Relaxed structures: TiNbCN

The amount of B in TiNbCN was varied, by putting it in place of one N atom (next to 4 Nb and 2 Ti) in cells of 32 and 16 atoms. In each cell the atoms and the lattice relaxed.

B substituting for N (next to 4 Nb and 2 Ti) in TiNbCN (I-4m2), 12.5% B, relaxed in PBEsol (Quantum ESPRESSO):
{"group": "I-42m", "cell": {"a": 6.156, "c": 17.449}, "sites": [["B", "2b", 0, 0, 0.5], ["C", "4c", 0, 0.5, 0], ["C", "4e", 0, 0, 0.2496], ["C", "8i", 0.2495, 0.2495, 0.8749], ["N", "2a", 0, 0, 0], ["N", "4d", 0, 0.5, 0.25], ["N", "8i", 0.2484, 0.2484, 0.1255], ["Nb", "8i", 0.2497, 0.2497, 0.9969], ["Nb", "8i", 0.2499, 0.2499, 0.2534], ["Ti", "4e", 0, 0, 0.1272], ["Ti", "4e", 0, 0, 0.3726], ["Ti", "8h", 0, 0.5, 0.1229]]}

B substituting for N (next to 4 Nb and 2 Ti) in TiNbCN (I-4m2), 25% B, relaxed in PBEsol (Quantum ESPRESSO):
16
Lattice="-4.3604 -3.0912 0 4.3604 -3.0912 0 0 0 6.1914" pbc="T T T"
Nb -4.314 -3.091 0
C -2.18 -3.091 0.006
Nb -0.047 -3.092 0
N 2.18 -3.091 0.02
Ti -2.146 -4.637 1.548
C 0 -4.637 1.548
Ti 2.146 -4.637 1.548
N 0 -1.546 1.548
N -2.18 -3.091 3.075
Nb 0.047 -3.092 3.096
C 2.18 -3.091 3.09
Nb 4.314 -3.091 3.096
B 0 -4.637 4.644
Ti -2.149 -1.546 4.644
C 0 -1.546 4.644
Ti 2.149 -1.546 4.644
